Relaxed structures: CV2

In CV2, every V atom was replaced by Ti, Mn or Mo. Each began in the structure of CV2, and the atoms and the lattice relaxed within its symmetry.

CV2 (P-3m1), relaxed in mBEEF (VASP):
{"group": "P-3m1", "cell": {"a": 2.869, "c": 4.476}, "sites": [["C", "1a", 0, 0, 0], ["V", "2d", "1/3", "2/3", 0.2584]]}

CMn2 (P-3m1), spin-polarized, relaxed in mBEEF (VASP):
{"group": "P-3m1", "cell": {"a": 2.854, "c": 4.447}, "sites": [["C", "1a", 0, 0, 0], ["Mn", "2d", "1/3", "2/3", 0.2488]]}

CMn2 (P-3m1), held on the lattice of CV2, spin-polarized, relaxed in r2SCAN (our DFT code):
{"group": "P-3m1", "cell": {"a": 2.877, "c": 4.502}, "sites": [["C", "1a", 0, 0, 0], ["Mn", "2d", "1/3", "2/3", 0.2466]]}

CMn2 (P-3m1), held on the lattice of CV2, spin-polarized, relaxed in PBEsol (our DFT code):
{"group": "P-3m1", "cell": {"a": 2.859, "c": 4.479}, "sites": [["C", "1a", 0, 0, 0], ["Mn", "2d", "1/3", "2/3", 0.2431]]}

CMn2 (P-3m1), held on the lattice of CV2, spin-polarized, relaxed in mBEEF (VASP):
{"group": "P-3m1", "cell": {"a": 2.869, "c": 4.476}, "sites": [["C", "1a", 0, 0, 0], ["Mn", "2d", "1/3", "2/3", 0.2478]]}

CMn2 (P-3m1), held on the lattice of CV2, spin-polarized, relaxed in HSE06 (our DFT code):
{"group": "P-3m1", "cell": {"a": 2.853, "c": 4.462}, "sites": [["C", "1a", 0, 0, 0], ["Mn", "2d", "1/3", "2/3", 0.2472]]}
